Computed properties of CuInAl2Ga2O8 (Imm2)

CuInAl2Ga2O8 was derived from CuInAl4O8 (F-43m; itself made from MgAl2O4 by substitution) by replacing 50% of the Al by Ga in an ordered pattern.

Our DFT code relaxed the cell in r2SCAN, with our DFT code's soft PAW datasets, plane waves to 500 eV, Gaussian smearing of 0.1 eV. That geometry also served for G0W0@r2SCAN (VASP). A copy was also relaxed with PBEsol (our DFT code).

Computing times, on virtual CPUs of a shared Intel Xeon server
Method | k-points | One run
r2SCAN (our DFT code) | 7×7×7 | 4 min on 1 CPU
PBEsol (our DFT code) | 7×7×7 | 2.3 min on 1 CPU
r2SCAN (our DFT code, second run) | 7×7×7 | 2.2 min on 1 CPU
HSE06 (VASP) | 6×6×6 | not given
r2SCANh (VASP) | 3×3×3 | not given
G0W0@r2SCAN (VASP) | 3×3×3 | not given
evGW0@r2SCAN (VASP) | 3×3×3 | not given
One run is the wall time to compute the 14-atom cell from scratch, at fixed geometry with those k-points, plus any analysis of its bands, orbitals and charges, which differs between methods. HSE06 (VASP) takes its exact exchange from every second k-point along each axis. Semilocal runs correct the energies, forces and stresses of r2SCANh (VASP) for a coarse k-mesh, and a single run's time leaves them out.

The G0W0@r2SCAN gap is rough, as its basis and k-mesh aren't fully converged. A review of the runs doubts the band gap from G0W0@r2SCAN (VASP) and evGW0@r2SCAN (VASP), as a single step from semilocal orbitals may not be sound here.

The crystal is orthorhombic (Imm2). Its primitive cell in POSCAR format:
CuInAl2Ga2O8
1.0
0 4.2482 4.2482
4.1606 0.0743 4.174
4.1606 4.174 0.0743
O Al Ga Cu In
8 2 2 1 1
Direct
0.6442 0.0838 0.6277
0.1058 0.1168 0.6716
0.0977 0.1115 0.1115
0.6792 0.1115 0.1115
0.6567 0.6338 0.6338
0.0758 0.6338 0.6338
0.1058 0.6716 0.1168
0.6442 0.6277 0.0838
0.873 0.8718 0.3823
0.873 0.3823 0.8718
0.3869 0.8705 0.8705
0.8722 0.8705 0.8705
0.4766 0.5234 0.5234
0.2589 0.2411 0.2411

Band gap (eV): r2SCAN gives 0.24, G0W0@r2SCAN gives 0.97, PBEsol gives 0.11
Formation energy (eV/atom): r2SCAN gives −2.233, PBEsol gives −2.067
Volume per atom (Å³): r2SCAN gives 10.35, PBEsol gives 10.38
Bulk modulus (GPa): PBEsol gives 179

The self-consistent evGW0@r2SCAN in the program VASP gives a band gap of 1.09 eV. The hybrid HSE06 in the program VASP disagrees on the band gap, giving 1.27 eV.

At 0 K, r2SCAN finds no imaginary vibration at the zone centre. Its r2SCAN energy of mixing from CuInAl4O8 and CuInGa4O8 in the F-43m structure is +3 meV/atom.